ZrNbMo2N4 (P-3m1)

This crystal was modelled from HfNbMo2N4 (P3m1; itself made from NbN by substitution) by rearranging the Nb and Hf atoms into a pattern of space group P-3m1, then replacing Hf by Zr.

How was it computed?
r2SCAN: meta-GGA DFT (VASP), gave the structure
PBEsol: plane-wave DFT (VASP), relaxed for itself
MACE-MPA-0: machine-learned potential, relaxed for itself

Computing times, on virtual CPUs of a shared AMD EPYC server
Method | k-points | One run
r2SCAN (VASP) | 12×12×2 | not given
r2SCAN (GPAW) | 12×12×2 | 17 min on 8 CPUs
PBEsol (VASP) | 12×12×2 | not given
v2-sregTM (VASP) | 12×12×2 | not given
MACE-MPA-0 | n/a | under 1 s on 1 CPU
One run is the wall time to compute the 16-atom cell from scratch, at fixed geometry with those k-points, plus any analysis of its bands, orbitals and charges, which differs between methods.

The density of states is a broadened average over interpolated bands, and can be 20% or more from the value at the Fermi level itself. A review of the runs doubts the density of states, as the average over energy may be far from the value at the Fermi level itself, and can even change the other way.

Where are the atoms?
Trigonal, P-3m1 (No. 164), with a = 2.978 Å, c = 22.217 Å
N 1a (0, 0, 0), 1b (0, 0, 1/2), 2c (0, 0, 0.1204), 2c (0, 0, 0.3819), 2c (0, 0, 0.2448)
Nb 2d (1/3, 2/3, 0.1851)
Zr 2d (2/3, 1/3, 0.3117)
Mo 2d (2/3, 1/3, 0.0613), 2d (1/3, 2/3, 0.4374)

What does the calculation predict?
Formation energy (eV/atom): r2SCAN gives −0.921, PBEsol gives −0.972, MACE-MPA-0 gives −0.757
Volume per atom (Å³): r2SCAN gives 10.67, PBEsol gives 10.43, MACE-MPA-0 gives 10.91
Bulk modulus (GPa): MACE-MPA-0 gives 285
Density of states within 0.4 eV of E_F (states/eV per atom): r2SCAN gives 0.48, PBEsol gives 0.48

It has no band gap in r2SCAN.

What is known of its stability?
At 0 K, MACE-MPA-0 finds it unstable, with imaginary vibration at the zone centre (down to 59i cm⁻¹).